Relaxed structures: Sc2InGa2N5

One point defect at a time was put into Sc2InGa2N5: Sc vacancy; Sc-on-Ga antisite; Ga-on-In antisite. The perfect cell has 40 atoms. Its lattice was held, and the atoms relaxed.

Sc2InGa2N5 (R-3m), relaxed in r2SCAN (VASP):
{"group": "R-3m", "cell": {"a": 3.143, "c": 38.161}, "sites": [["Ga", "6c", 0, 0, 0.4011], ["In", "3a", 0, 0, 0], ["N", "3b", 0, 0, 0.5], ["N", "6c", 0, 0, 0.0986], ["N", "6c", 0, 0, 0.2963], ["Sc", "6c", 0, 0, 0.2011]]}

Sc2InGa2N5 (R-3m), relaxed in PBEsol (VASP):
{"group": "R-3m", "cell": {"a": 3.131, "c": 37.981}, "sites": [["Ga", "6c", 0, 0, 0.4014], ["In", "3a", 0, 0, 0], ["N", "3b", 0, 0, 0.5], ["N", "6c", 0, 0, 0.099], ["N", "6c", 0, 0, 0.2961], ["Sc", "6c", 0, 0, 0.2009]]}

A neutral Sc vacancy in Sc2InGa2N5 (R-3m), 40-atom cell, spin-polarized, relaxed in r2SCAN (VASP):
{"group": "R3m", "cell": {"a": 6.286, "c": 38.161}, "sites": [["Ga", "3a", 0, 0, 0.4005], ["Ga", "3a", 0, 0, 0.5976], ["Ga", "9b", 0.0021, 0.5011, 0.5984], ["Ga", "9b", 0.0113, 0.5056, 0.4038], ["In", "3a", 0, 0, 0.0008], ["In", "9b", 0.1671, 0.3343, 0.3333], ["N", "3a", 0, 0, 0.0988], ["N", "3a", 0, 0, 0.2966], ["N", "3a", 0, 0, 0.4993], ["N", "3a", 0, 0, 0.7029], ["N", "3a", 0, 0, 0.9011], ["N", "9b", 0.0005, 0.5002, 0.703], ["N", "9b", 0.0106, 0.5053, 0.0961], ["N", "9b", 0.1679, 0.3359, 0.63], ["N", "9b", 0.1685, 0.3369, 0.2357], ["N", "9b", 0.1752, 0.3504, 0.8352], ["Sc", "3a", 0, 0, 0.202], ["Sc", "9b", 0.0026, 0.5013, 0.7993], ["Sc", "9b", 0.1699, 0.3399, 0.5322]]}

A neutral Sc vacancy in Sc2InGa2N5 (R-3m), 40-atom cell, spin-polarized, relaxed in PBEsol (VASP) (doubtful):
{"group": "R3m", "cell": {"a": 6.263, "c": 37.981}, "sites": [["Ga", "3a", 0, 0, 0.4013], ["Ga", "3a", 0, 0, 0.5975], ["Ga", "9b", 0.002, 0.501, 0.5981], ["Ga", "9b", 0.0118, 0.5059, 0.4043], ["In", "3a", 0, 0, 0.0008], ["In", "9b", 0.1669, 0.3339, 0.3335], ["N", "3a", 0, 0, 0.0994], ["N", "3a", 0, 0, 0.2961], ["N", "3a", 0, 0, 0.4994], ["N", "3a", 0, 0, 0.7032], ["N", "3a", 0, 0, 0.9006], ["N", "9b", 0.0024, 0.5012, 0.7031], ["N", "9b", 0.0125, 0.5063, 0.0967], ["N", "9b", 0.1674, 0.3347, 0.6295], ["N", "9b", 0.1686, 0.3371, 0.2351], ["N", "9b", 0.175, 0.3501, 0.8353], ["Sc", "3a", 0, 0, 0.2017], ["Sc", "9b", 0.0019, 0.5009, 0.7993], ["Sc", "9b", 0.1699, 0.3397, 0.532]]}

A neutral Sc-on-Ga antisite in Sc2InGa2N5 (R-3m), 40-atom cell, relaxed in r2SCAN (VASP):
{"group": "R3m", "cell": {"a": 6.286, "c": 38.161}, "sites": [["Ga", "3a", 0, 0, 0.0987], ["Ga", "9b", 0.0003, 0.5001, 0.9014], ["Ga", "9b", 0.1668, 0.3337, 0.4321], ["In", "3a", 0, 0, 0.4998], ["In", "9b", 0.1675, 0.335, 0.8327], ["N", "3a", 0, 0, 0.0004], ["N", "3a", 0, 0, 0.2044], ["N", "3a", 0, 0, 0.4016], ["N", "3a", 0, 0, 0.5982], ["N", "3a", 0, 0, 0.796], ["N", "9b", 0, 0.5, 0.4014], ["N", "9b", 0.0017, 0.5008, 0.796], ["N", "9b", 0.0076, 0.5038, 0.2021], ["N", "9b", 0.1671, 0.3342, 0.3338], ["N", "9b", 0.1678, 0.3357, 0.933], ["Sc", "3a", 0, 0, 0.2995], ["Sc", "3a", 0, 0, 0.7013], ["Sc", "3a", 0, 0, 0.8994], ["Sc", "9b", 0, 0.5, 0.7014], ["Sc", "9b", 0.0004, 0.5002, 0.2996]]}

A neutral Sc-on-Ga antisite in Sc2InGa2N5 (R-3m), 40-atom cell, relaxed in PBEsol (VASP):
{"group": "R3m", "cell": {"a": 6.263, "c": 37.981}, "sites": [["Ga", "3a", 0, 0, 0.5984], ["Ga", "9b", 0.0003, 0.5001, 0.4017], ["Ga", "9b", 0.1669, 0.3337, 0.9318], ["In", "3a", 0, 0, 0.9999], ["In", "9b", 0.1675, 0.3349, 0.3327], ["N", "3a", 0, 0, 0.0985], ["N", "3a", 0, 0, 0.2957], ["N", "3a", 0, 0, 0.5005], ["N", "3a", 0, 0, 0.7048], ["N", "3a", 0, 0, 0.9013], ["N", "9b", 0, 0.5, 0.901], ["N", "9b", 0.0018, 0.5009, 0.2958], ["N", "9b", 0.0073, 0.5037, 0.7024], ["N", "9b", 0.167, 0.334, 0.8338], ["N", "9b", 0.1672, 0.3345, 0.4334], ["Sc", "3a", 0, 0, 0.2012], ["Sc", "3a", 0, 0, 0.3995], ["Sc", "3a", 0, 0, 0.7997], ["Sc", "9b", 0.0001, 0.5, 0.2012], ["Sc", "9b", 0.0001, 0.5001, 0.7997]]}

A neutral Ga-on-In antisite in Sc2InGa2N5 (R-3m), 40-atom cell, relaxed in r2SCAN (VASP):
{"group": "C2", "cell": {"a": 10.887, "b": 6.286, "c": 13.228, "beta": 105.92}, "sites": [["Ga", "2a", 0, 0.0375, 0], ["Ga", "4c", 0.0856, 0.4963, 0.7912], ["Ga", "4c", 0.0995, 0.9971, 0.7999], ["Ga", "4c", 0.1482, 0.7558, 0.1987], ["Ga", "4c", 0.1515, 0.2455, 0.2007], ["In", "2a", 0, 0.5121, 0], ["In", "4c", 0.2479, 0.7529, 0.9997], ["N", "2b", 0, 0.0011, 0.5], ["N", "2b", 0, 0.5001, 0.5], ["N", "4c", 0.0493, 0.2429, 0.8927], ["N", "4c", 0.0534, 0.7326, 0.8842], ["N", "4c", 0.098, 0.9999, 0.295], ["N", "4c", 0.1008, 0.4985, 0.2979], ["N", "4c", 0.1518, 0.256, 0.7086], ["N", "4c", 0.1525, 0.7486, 0.7044], ["N", "4c", 0.1729, 0.9951, 0.0965], ["N", "4c", 0.2016, 0.4975, 0.1118], ["N", "4c", 0.25, 0.2509, 0.5002], ["Sc", "4c", 0.0494, 0.7514, 0.3973], ["Sc", "4c", 0.0501, 0.2496, 0.3976], ["Sc", "4c", 0.2014, 0.5013, 0.6042], ["Sc", "4c", 0.202, 0.001, 0.6051]]}

A neutral Ga-on-In antisite in Sc2InGa2N5 (R-3m), 40-atom cell, relaxed in PBEsol (VASP):
{"group": "C2", "cell": {"a": 10.847, "b": 6.263, "c": 13.166, "beta": 105.94}, "sites": [["Ga", "2b", 0, 0.0351, 0.5], ["Ga", "4c", 0.0862, 0.4953, 0.2906], ["Ga", "4c", 0.099, 0.9966, 0.299], ["Ga", "4c", 0.1488, 0.7543, 0.6999], ["Ga", "4c", 0.152, 0.2449, 0.7017], ["In", "2b", 0, 0.5112, 0.5], ["In", "4c", 0.2481, 0.7524, 0.4997], ["N", "2a", 0, 0.0011, 0], ["N", "2a", 0, 0.5, 0], ["N", "4c", 0.0494, 0.2416, 0.3922], ["N", "4c", 0.0537, 0.7316, 0.3837], ["N", "4c", 0.0984, 0.9998, 0.7961], ["N", "4c", 0.1011, 0.4985, 0.7991], ["N", "4c", 0.1514, 0.2556, 0.2074], ["N", "4c", 0.1519, 0.7484, 0.2031], ["N", "4c", 0.1731, 0.9937, 0.5972], ["N", "4c", 0.2015, 0.4964, 0.6128], ["N", "4c", 0.2499, 0.2508, 0.0001], ["Sc", "4c", 0.0494, 0.7512, 0.8976], ["Sc", "4c", 0.0503, 0.2496, 0.898], ["Sc", "4c", 0.2012, 0.5012, 0.1037], ["Sc", "4c", 0.2018, 0.001, 0.1045]]}
